Relaxed structures: In4Ga2P3As3

In In4Ga2P3As3, every P atom was replaced by N or Sb. Each began in the structure of In4Ga2P3As3, and the atoms and the lattice relaxed within its symmetry.

In4Ga2Sb3As3 (Cm), relaxed in PBE (VASP):
{"group": "Cm", "cell": {"a": 19.347, "b": 4.427, "c": 8.881, "beta": 103.26}, "sites": [["As", "2a", 0.0729, 0.5, 0.541], ["As", "2a", 0.075, 0.5, 0.0327], ["As", "2a", 0.4287, 0.5, 0.7141], ["Ga", "2a", 0.0028, 0, 0.5123], ["Ga", "2a", 0.0038, 0, 0.9908], ["In", "2a", 0.1533, 0.5, 0.3289], ["In", "2a", 0.1576, 0.5, 0.826], ["In", "2a", 0.3354, 0, 0.1694], ["In", "2a", 0.3459, 0, 0.6718], ["Sb", "2a", 0.2469, 0, 0.3797], ["Sb", "2a", 0.25, 0, 0.8693], ["Sb", "2a", 0.4278, 0.5, 0.214]]}
